Computed properties of Ti3NbCo4Si4 (Pm)

This crystal was derived from VCoSi (R-3m; itself made from CoSi2 by substitution) by replacing V by Nb, then replacing 75% of the Nb by Ti in an ordered pattern.

We optimised the atoms and lattice with plane-wave r2SCAN in our DFT code, keeping the symmetry. For comparison we relaxed it with the hybrid HSE06 (our DFT code) and PBEsol (our DFT code).

Computing times, on virtual CPUs of a shared AMD EPYC server
Method | k-points | One run
r2SCAN (our DFT code) | 9×5×5 | 2.2 min on 1 CPU
r2SCAN (VASP) | 9×5×5 | not given
PBEsol (our DFT code) | 9×5×5 | 86 s on 1 CPU
r2SCAN (our DFT code, second run) | 9×5×5 | 94 s on 1 CPU
HSE06 (our DFT code) | 9×5×5 | 2.3 min on 8 CPUs
One run is the wall time to compute the 12-atom cell from scratch, at fixed geometry with those k-points, plus any analysis of its bands, orbitals and charges, which differs between methods.

The properties listed below are for a state with no moment on Co. HSE06 tends to make a metal's bands too wide and its moments too large, so a GGA is often nearer to measurement. The density of states is a broadened average over interpolated bands, and can be 20% or more from the value at the Fermi level itself.

data_Ti3NbCo4Si4
_symmetry_space_group_name_H-M 'Pm'
_symmetry_Int_Tables_number 6
_cell_length_a 6.604
_cell_length_b 3.809
_cell_length_c 7.238
_cell_angle_alpha 90
_cell_angle_beta 107.7
_cell_angle_gamma 90
loop_
_atom_site_label
_atom_site_fract_x
_atom_site_fract_y
_atom_site_fract_z
Si1 0.8749 0.5 0.1198
Si2 0.3721 0 0.1212
Si3 0.124 0.5 0.8824
Si4 0.6324 0 0.8868
Ti1 0.1144 0 0.349
Ti2 0.6179 0.5 0.3492
Ti3 0.8821 0 0.6478
Nb1 0.3831 0.5 0.647
Co1 0.0001 0 0.9999
Co2 0.5 0.5 0.0001
Co3 0.0005 0.5 0.4994
Co4 0.4986 0 0.4974

At 0 K, the machine-learned potential MACE-MPA-0 finds no imaginary vibration in a supercell of 48 atoms.

Property | Method and value
Formation energy (eV/atom) | r2SCAN gives −0.277, HSE06 gives −0.167, PBEsol gives −0.385
Volume per atom (Å³) | r2SCAN gives 14.46, HSE06 gives 14.26, PBEsol gives 14.27
Density of states within 0.4 eV of E_F (states/eV per atom) | r2SCAN gives 0.61, HSE06 gives 0.45, PBEsol gives 0.65

It has no band gap in r2SCAN. It has none in HSE06 either.